Relaxed structures: WMoTe4

In a sheet of WMoTe4, every Te atom was replaced by S or Se. Each began in the structure of WMoTe4, and the atoms and the in-plane lattice relaxed within its symmetry.

A sheet of WMoTe4, relaxed in LDA (VASP):
6
Lattice="3.4752 0 0 0 6.0191 0 0 0 16.6356" pbc="T T F"
Te 0 2.013 6.516
Te 1.738 5.012 6.517
W 1.738 1.002 8.32
Mo 0 4.016 8.32
Te 0 2.013 10.124
Te 1.738 5.012 10.122
